Computed properties of CaNi2Sn2O7 (I4/mmm)

This crystal was derived from BaNi2Sn2O7 (I4/mmm) by replacing Ba by Ca.

Our DFT code relaxed the cell in HSE06, with our DFT code's soft PAW datasets, plane waves to 420 eV, Gaussian smearing of 0.1 eV, and energies, forces and stresses corrected to twice the k-points along each axis by r2SCAN's change. That geometry also served for PBEsol+SOC (VASP). A copy was also relaxed with r2SCAN (our DFT code).

Computing times, on virtual CPUs of a shared AMD EPYC server
Method | k-points | One run
HSE06 (our DFT code) | 4×4×4 | 89 s on 2 CPUs
r2SCAN (our DFT code) | 7×7×7 | 96 s on 1 CPU
PBEsol+SOC (VASP) | 7×7×7 | not given
r2SCAN (our DFT code, second run) | 7×7×7 | 60 s on 1 CPU
PBEsol+DMFT (w2dynamics) | 8×8×8 | not given
One run is the wall time to compute the 12-atom cell from scratch, at fixed geometry with those k-points, plus any analysis of its bands, orbitals and charges, which differs between methods. Semilocal runs correct the energies, forces and stresses of HSE06 (our DFT code) for a coarse k-mesh, and a single run's time leaves them out. DMFT's k-points and times are for primitive cells, which can have fewer atoms, and one run covers its bands and all the iterations of its loop.

A machine-learned potential finds that this structure, once disturbed, distorts and gains at least 56 meV per atom. The HSE06 k-mesh is coarse, which can put its gap about 0.05 eV off. The density of states is a broadened average over interpolated bands, and can be 20% or more from the value at the Fermi level itself. Bulk CaNi2Sn2O7 was computed with parallel spins. At its relaxed geometry under PBEsol, the lower of two antiparallel starts ends about 190 meV per magnetic atom lower, so the moment, gap and stability given are not the ground state's.

Tetragonal, I4/mmm (No. 139), with a = 4.096 Å, c = 16.794 Å
O 2b (0, 0, 1/2), 4e (0, 0, 0.2617), 8g (0, 1/2, 0.1189)
Ni 4d (0, 1/2, 1/4)
Sn 4e (0, 0, 0.3830)
Ca 2a (0, 0, 0)

Property | HSE06 | r2SCAN | PBEsol+SOC
Band gap (eV) | 2.82 | 1.23 | 0.00
Formation energy (eV/atom) | −1.731 | −1.743 | n/a
Spin moment per atom (μB) | 0.33 | 0.33 | 0.31
Volume per atom (Å³) | 11.74 | 11.74 | n/a
Density of states within 0.4 eV of E_F (states/eV per atom) | n/a | n/a | 0.16
Highest phonon at Γ (cm⁻¹) | 861 | 855 | n/a

Local-orbital LDA in the program SIESTA disagrees on the density of states within 0.4 eV of E_F, giving 0.31 states/eV per atom. Dynamical mean-field theory (PBEsol+DMFT in w2dynamics; U = 8.9 eV and J = 0.93 eV on Ni d; a static U of 8 eV on O p) describes the paramagnet at 600 K. Such results depend on U and J, and a gap is typically 0.6 eV off. The paramagnet is an insulator, whose gap is set by a wide band with few states. It has a gap of about 2.9 eV and unscreened d moments of up to 1.9 μB.

At 0 K, HSE06 finds it unstable in this magnetic order.